Relaxed structures: Cd4SSeTe2

In Cd4SSeTe2, every Cd atom was replaced by Zn or Ge. Each began in the structure of Cd4SSeTe2, and the atoms and the lattice relaxed within its symmetry.

Cd4SSeTe2 (R3m), relaxed in r2SCAN (our DFT code):
{"group": "R3m", "cell": {"a": 4.442, "c": 43.553}, "sites": [["Cd", "3a", 0, 0, 0.006], ["Cd", "3a", 0, 0, 0.2496], ["Cd", "3a", 0, 0, 0.4927], ["Cd", "3a", 0, 0, 0.7521], ["S", "3a", 0, 0, 0.8107], ["Se", "3a", 0, 0, 0.0668], ["Te", "3a", 0, 0, 0.3143], ["Te", "3a", 0, 0, 0.5578]]}

Cd4SSeTe2 (R3m), relaxed in rev-vdW-DF2 (CP2K):
{"group": "R3m", "cell": {"a": 4.486, "c": 44.041}, "sites": [["Cd", "3a", 0, 0, 0.2478], ["Cd", "3a", 0, 0, 0.5075], ["Cd", "3a", 0, 0, 0.7504], ["Cd", "3a", 0, 0, 0.9938], ["S", "3a", 0, 0, 0.1893], ["Se", "3a", 0, 0, 0.9331], ["Te", "3a", 0, 0, 0.4423], ["Te", "3a", 0, 0, 0.6857]]}

Zn4SSeTe2 (R3m), relaxed in r2SCAN (our DFT code):
{"group": "R3m", "cell": {"a": 4.126, "c": 40.346}, "sites": [["S", "3a", 0, 0, 0.8102], ["Se", "3a", 0, 0, 0.0666], ["Te", "3a", 0, 0, 0.3146], ["Te", "3a", 0, 0, 0.5581], ["Zn", "3a", 0, 0, 0.006], ["Zn", "3a", 0, 0, 0.2496], ["Zn", "3a", 0, 0, 0.4927], ["Zn", "3a", 0, 0, 0.7522]]}

Ge4SSeTe2 (R3m), unstable to distortion according to a learned potential, relaxed in PBEsol (our DFT code):
{"group": "R3m", "cell": {"a": 4.877, "c": 31.278}, "sites": [["Ge", "3a", 0, 0, 0.0051], ["Ge", "3a", 0, 0, 0.2565], ["Ge", "3a", 0, 0, 0.5167], ["Ge", "3a", 0, 0, 0.7621], ["S", "3a", 0, 0, 0.1812], ["Se", "3a", 0, 0, 0.9245], ["Te", "3a", 0, 0, 0.4292], ["Te", "3a", 0, 0, 0.6748]]}

Ge4SSeTe2 (R3m), unstable to distortion according to a learned potential, relaxed in rev-vdW-DF2 (CP2K):
{"group": "R3m", "cell": {"a": 5.005, "c": 32.029}, "sites": [["Ge", "3a", 0, 0, 0.2376], ["Ge", "3a", 0, 0, 0.4836], ["Ge", "3a", 0, 0, 0.744], ["Ge", "3a", 0, 0, 0.9956], ["S", "3a", 0, 0, 0.8185], ["Se", "3a", 0, 0, 0.0757], ["Te", "3a", 0, 0, 0.3249], ["Te", "3a", 0, 0, 0.5701]]}
